Relaxed structures: Al2AsBi

Films of Al2AsBi with (11-20) faces were cut to different thicknesses. Each has the bulk's composition, and bare surfaces. Indices refer to the conventional cell of the ordered crystal (P3m1). The in-plane lattice was held at the bulk's, and all atoms relaxed.

The (11-20) surface of Al2AsBi (P3m1), 4.2 Å film, relaxed in PBEsol (GPAW):
8
Lattice="6.9962 0 0 0 7.3323 0 0 0 15.117" pbc="T T F"
Bi 4.497 6.003 5.995
As 1.027 3.767 6.492
Al 6.928 5.81 7.217
Al 3.291 3.973 7.338
Al 3.291 0.307 7.779
Al 6.928 2.144 7.9
As 1.027 0.101 8.625
Bi 4.497 2.337 9.122

The (11-20) surface of Al2AsBi (P3m1), 6.4 Å film, relaxed in PBEsol (GPAW):
12
Lattice="6.9962 0 0 0 7.3323 0 0 0 17.234" pbc="T T F"
Bi 4.405 6.338 6.08
As 0.917 3.593 6.434
Al 3.247 4.061 6.949
Al 6.889 5.714 7.042
As 0.971 0.016 8.617
Bi 4.524 2.309 8.617
Al 0.347 2.553 8.617
Al 3.476 7.034 8.617
Al 6.889 5.714 10.192
Al 3.247 4.061 10.285
As 0.917 3.593 10.8
Bi 4.405 6.338 11.154

The (11-20) surface of Al2AsBi (P3m1), 8.5 Å film, relaxed in PBEsol (GPAW):
16
Lattice="6.9962 0 0 0 7.3323 0 0 0 19.3509" pbc="T T F"
Bi 4.4 6.238 5.901
As 0.915 3.661 6.616
Al 3.236 4.148 7.144
Al 6.769 5.735 7.171
Al 3.444 7.145 8.324
As 0.962 0.034 8.585
Bi 4.483 2.327 8.739
Al 0.281 2.484 8.672
Bi 4.483 5.993 10.612
Al 0.281 6.15 10.679
As 0.962 3.701 10.766
Al 3.444 3.479 11.027
Al 3.236 0.482 12.207
Al 6.769 2.069 12.18
As 0.915 7.328 12.735
Bi 4.4 2.572 13.45
